Magnetic moments of V3Cr3B8 (Pmm2)

The starting structure is Materials Project mp-1216493.

Method
VASP relaxed the atoms and the lattice in PBE, with PBE PAW potentials (B, V_pv, Cr_pv), a 520 eV cutoff, Gaussian smearing of 0.1 eV and 9×9×2 k-points along the computed cell's own vectors. The spins are collinear and spin–orbit coupling is left out, so no moment has an orbital part. An atom's moment is the part within a sphere round it, so the atoms' moments needn't add up to the cell's.

Computing times, on virtual CPUs of a shared Intel Xeon server
Method | k-points | Work | Runs | Total CPU time
PBE (VASP) | 9×9×2 | 1 cell of 14 atoms, relaxed | 5 | 2.8 h
A total includes any relaxation, mostly from another method's geometry, and further runs for band edges, spin states, other properties or references, whose cells and meshes can differ.

The PBE formation energy is against the pure elements, each relaxed by the same method, and has no fitted corrections. In a test on known compounds, such values lay typically 0.05 eV per atom from measured enthalpies, and over 0.18 in one case of ten. It doesn't show whether the crystal is stable against other compounds.

Structure
The crystal is orthorhombic, Pmm2 (No. 25), with a = 2.959 Å, b = 2.979 Å, c = 13.075 Å. These and the sites are of the conventional cell, and the computed one has 14 atoms.

Element | Site | Position | Spin moment in PBE (μB)
B | 1c | 1/2, 0, 0.4322 | 0.00
B | 1b | 0, 1/2, 0.9351 | 0.00
B | 1b | 0, 1/2, 0.0683 | 0.00
B | 1c | 1/2, 0, 0.5653 | 0.00
B | 1a | 0, 0, 0.3597 | 0.00
B | 1d | 1/2, 1/2, 0.8632 | 0.00
B | 1d | 1/2, 1/2, 0.1407 | 0.00
B | 1a | 0, 0, 0.6367 | 0.00
V | 1a | 0, 0, 0.8109 | 0.00
V | 1c | 1/2, 0, 0.0017 | 0.00
V | 1b | 0, 1/2, 0.4986 | 0.00
Cr | 1a | 0, 0, 0.1869 | 0.00
Cr | 1d | 1/2, 1/2, 0.6877 | 0.00
Cr | 1d | 1/2, 1/2, 0.3130 | 0.00

Results
Property | Method and value
Net spin moment of the 14-atom cell | PBE gives 0.00 μB
Formation energy | PBE gives −0.666 eV/atom
Volume | PBE gives 8.23 Å³ per atom

In PBE the state given has no atom with a moment of 0.1 μB or more, and no gap or one of under 0.1 eV. Its spins started with sizes of 2.5 μB on V and 3 μB on Cr. The crystal was first relaxed from a start with parallel spins, and two other patterns of signs were then tried at that geometry. Both ended with much the same moments as the first. An order that wasn't tried may lie lower. The relaxation kept the symmetry of the atoms and their starting spins. Any distortions of under 0.02 Å were then averaged out.